Crystal record: Nb2Fe2In (P4/mbm)

Nb2Fe2In was derived from Ti2Co2In (P4/mbm) by replacing Co by Ni, then replacing Ni by Fe, then replacing Ti by Nb.

VASP relaxed the cell in PBEsol, with PBE PAW potentials (Fe, Nb_sv, In_d), a 450 eV cutoff, Gaussian smearing of 0.1 eV. A copy was also relaxed with the machine-learned potential MACE-MPA-0 and r2SCAN (VASP).

Computing times, on virtual CPUs of a shared Intel Xeon server
Method | k-points | One run
PBEsol (VASP) | 5×5×10 | not given
TM (VASP) | 5×5×10 | not given
r2SCAN (VASP) | 5×5×10 | not given
MACE-MPA-0 | n/a | under 1 s on 1 CPU
PBEsol+DMFT (w2dynamics) | 12×6×6 | 19 min on 8 CPUs
One run is the wall time to compute the 10-atom cell from scratch, at fixed geometry with those k-points, plus any analysis of its bands, orbitals and charges, which differs between methods. DMFT's k-points and times are for primitive cells, which can have fewer atoms, and one run covers its bands and all the iterations of its loop.

The properties listed below are for a state with no moment on Fe. The density of states is a broadened average over interpolated bands, and can be 20% or more from the value at the Fermi level itself.

data_Nb2Fe2In
_symmetry_space_group_name_H-M 'P4/mbm'
_symmetry_Int_Tables_number 127
_cell_length_a 7.066
_cell_length_b 7.066
_cell_length_c 2.993
_cell_angle_alpha 90
_cell_angle_beta 90
_cell_angle_gamma 90
loop_
_atom_site_label
_atom_site_fract_x
_atom_site_fract_y
_atom_site_fract_z
Nb1 0.3367 0.1633 0
Fe1 0.1308 0.3692 0.5
In1 0 0 0.5

Method | Formation energy (eV/atom) | Volume per atom (Å³) | Bulk modulus (GPa) | Density of states at E_F (states/eV per atom)
PBEsol | −0.044 | 14.94 | n/a | 0.85
MACE-MPA-0 | −0.009 | 15.49 | 142 | n/a
r2SCAN | 0.189 | 15.41 | n/a | 0.76

It has no band gap in PBEsol, and the states at the Fermi level are mainly Fe d and Nb d. Dynamical mean-field theory (PBEsol+DMFT in w2dynamics; U = 6.6 eV and J = 0.82 eV on Fe d; U = 3 eV and J = 0.48 eV on Nb d) describes the paramagnet at 600 K. Such results depend on U and J. The paramagnet is a Fermi liquid. It has a mass enhancement of 1.4 and no large unscreened d moment.

At 0 K, MACE-MPA-0 finds it unstable, with imaginary vibration in a supercell of 40 atoms (down to 62i cm⁻¹).